Relaxed structures: CO

In CO, every O atom was replaced by S or Se. Each began in the structure of CO, and the atoms and the lattice relaxed within its symmetry.

CO (Pnma), relaxed in r2SCAN+rVV10 (VASP):
{"group": "Pnma", "cell": {"a": 7.32, "b": 5.43, "c": 3.816}, "sites": [["C", "4c", 0.1074, 0.25, 0.5662], ["O", "4c", 0.2295, 0.25, 0.3827]]}

CSe (Pnma), relaxed in HSE06+D3 (VASP):
{"group": "Pnma", "cell": {"a": 8.458, "b": 7.009, "c": 4.44}, "sites": [["C", "4c", 0.0579, 0.25, 0.6681], ["Se", "4c", 0.2056, 0.25, 0.4222]]}

CSe (Pnma), relaxed in rev-vdW-DF2 (VASP):
{"group": "Pnma", "cell": {"a": 7.862, "b": 6.507, "c": 4.015}, "sites": [["C", "4c", 0.059, 0.25, 0.682], ["Se", "4c", 0.21, 0.25, 0.3835]]}

CSe (Pnma), relaxed in r2SCAN+D3(BJ) (VASP):
{"group": "Pnma", "cell": {"a": 8.018, "b": 6.547, "c": 4.124}, "sites": [["C", "4c", 0.0561, 0.25, 0.6561], ["Se", "4c", 0.2074, 0.25, 0.3772]]}

CSe (Pnma), relaxed in r2SCAN+rVV10 (VASP):
{"group": "Pnma", "cell": {"a": 7.963, "b": 6.492, "c": 4.111}, "sites": [["C", "4c", 0.059, 0.25, 0.6585], ["Se", "4c", 0.2088, 0.25, 0.373]]}
